Computed properties of La2MnSnO6 (C2/m)

The starting structure is that of LaCoO3 (P-1), with Co replaced by equal parts of Mn and Sn in one ordered arrangement.

We optimised the atoms and lattice with plane-wave PBEsol in Quantum ESPRESSO, keeping the symmetry. For comparison we relaxed it with the machine-learned potential PET-OMat-S.

Computing times, on virtual CPUs of a shared server
Method | k-points | One run
PBEsol (Quantum ESPRESSO) | 6×6×6 | 4.1 min on 16 CPUs
PET-OMat-S | n/a | under 1 s on 1 CPU
One run is the wall time to compute the 10-atom cell from scratch, at fixed geometry with those k-points, plus any analysis of its bands, orbitals and charges, which differs between methods.

The formation energy's elemental references include antiferromagnetic fcc Mn. The spins were started parallel, and another order may lie lower.

The crystal is monoclinic (C2/m). Its primitive cell in extended XYZ format, in Å:
10
Lattice="4.9885 2.8369 -0.0002 0 5.6739 0 1.7009 2.8369 4.6915" pbc="T T T"
O 4.604 5.676 3.202
O 2.086 5.672 1.489
O 4.573 7.092 0.69
O 2.117 4.255 4.001
O 2.086 2.839 1.489
O 4.604 8.509 3.202
Mn 2.494 1.418 0
Sn 0.85 4.255 2.346
La 4.103 4.255 1.256
La 2.586 7.092 3.435

La has 5 O at 2.34 to 2.48 Å; Mn has 6 O at 2.10 to 2.19 Å; Sn has 6 O at 2.07 to 2.08 Å.

At 0 K, PET-OMat-S finds it unstable, with imaginary vibration in a supercell of 80 atoms (down to 98i cm⁻¹).

Property | PBEsol | PET-OMat-S
Band gap (eV) | 0.54 | n/a
Formation energy (eV/atom) | −2.563 | n/a
Spin moment per atom (μB) | 0.50 | n/a
Volume per atom (Å³) | 13.28 | 13.95
Bulk modulus (GPa) | n/a | 126

In PBEsol the valence edge is mainly Mn d and O p.